Relaxed structures: ScGa2AlO6

Shear strain was applied to ScGa2AlO6 between [0001] and [11-20]. The strain is the decrease of the right angle between them, in hundredths of a radian. Only the atoms relaxed in the strained cells.

ScGa2AlO6 (R3), +1.5% shear strain between [0001] and [11-20], relaxed in PBE (VASP):
10
Lattice="-4.6101 -2.5723 1.4652 -4.572 2.5034 1.4652 -4.591 -0.0344 -2.9305" pbc="T T T"
O -7.963 0.731 -1.671
O -5.771 -0.973 -1.52
Ga -11.753 -0.094 -0.001
Sc -8.846 -0.062 -0.003
Ga -4.973 -0.044 -0.001
Al -2.091 -0.014 0.001
O -5.746 1.739 -0.045
O -7.983 -1.905 0.154
O -7.966 1 1.518
O -5.772 -0.895 1.568

ScGa2AlO6 (R3), +3% shear strain between [0001] and [11-20], relaxed in PBE (VASP):
10
Lattice="-4.6291 -2.6067 1.4652 -4.553 2.469 1.4652 -4.591 -0.0689 -2.9305" pbc="T T T"
O -7.954 0.674 -1.667
O -5.779 -1.015 -1.519
Ga -11.754 -0.189 -0.001
Sc -8.845 -0.125 -0.006
Ga -4.975 -0.087 -0.001
Al -2.09 -0.028 0.001
O -5.729 1.696 -0.045
O -7.996 -1.967 0.153
O -7.961 0.944 1.516
O -5.781 -0.938 1.569

ScGa2AlO6 (R3), +4.5% shear strain between [0001] and [11-20], relaxed in PBE (VASP):
10
Lattice="-4.6481 -2.6412 1.4652 -4.5339 2.4346 1.4652 -4.591 -0.1033 -2.9305" pbc="T T T"
O -7.946 0.618 -1.664
O -5.787 -1.056 -1.518
Ga -11.755 -0.284 -0.002
Sc -8.844 -0.187 -0.009
Ga -4.978 -0.13 -0.002
Al -2.09 -0.041 0.002
O -5.712 1.653 -0.044
O -8.009 -2.028 0.152
O -7.956 0.888 1.515
O -5.789 -0.982 1.57
